AlBNSb (P-6m2)

This crystal was modelled from AlBNAs (P-6m2; itself made from BN by substitution) by replacing As by Sb.

How was it computed?
VASP relaxed the cell in PBE+D3(BJ), with PBE PAW potentials (B, N, Al, Sb), a 520 eV cutoff, Gaussian smearing of 0.02 eV. A copy was also relaxed with the machine-learned potential PET-MAD-S 1.6+D3(BJ) and r2SCAN+D3(BJ) (GPAW).

Computing times, on virtual CPUs of a shared server
Method | k-points | One run
PBE+D3(BJ) (VASP) | 9×9×4 | not given
r2SCAN+D3(BJ) (GPAW) | 9×9×4 | 3.5 min on 2 CPUs
PET-MAD-S 1.6+D3(BJ) | n/a | under 1 s on 1 CPU
One run is the wall time to compute the 4-atom cell from scratch, at fixed geometry with those k-points, plus any analysis of its bands, orbitals and charges, which differs between methods.

A machine-learned potential finds that this structure, once disturbed, distorts and gains at least 609 meV per atom.

Where are the atoms?
The crystal is hexagonal (P-6m2). Its primitive cell in fractional coordinates:
a, b, c = 3.477, 3.477, 6.74 Å; α, β, γ = 90°, 90°, 120°
B 0 0 0
N 0.6667 0.3333 0.5
Al 0.3333 0.6667 0.5
Sb 0.3333 0.6667 0

What does the calculation predict?
Band gap (eV): PBE+D3(BJ) gives 0.02, r2SCAN+D3(BJ) gives 0.18
Formation energy (eV/atom): PBE+D3(BJ) gives 0.369, PET-MAD-S 1.6+D3(BJ) gives 0.280
Volume per atom (Å³): PBE+D3(BJ) gives 17.64, PET-MAD-S 1.6+D3(BJ) gives 18.30, r2SCAN+D3(BJ) gives 18.11
Bulk modulus (GPa): PBE+D3(BJ) gives 70, PET-MAD-S 1.6+D3(BJ) gives 66
Shear modulus (GPa): PBE+D3(BJ) gives 32, PET-MAD-S 1.6+D3(BJ) gives 28

What is known of its stability?
At 0 K, PBE+D3(BJ) finds it unstable, with imaginary vibration at the zone centre (down to 237i cm⁻¹). In PBE+D3(BJ) it is unstable against its elements.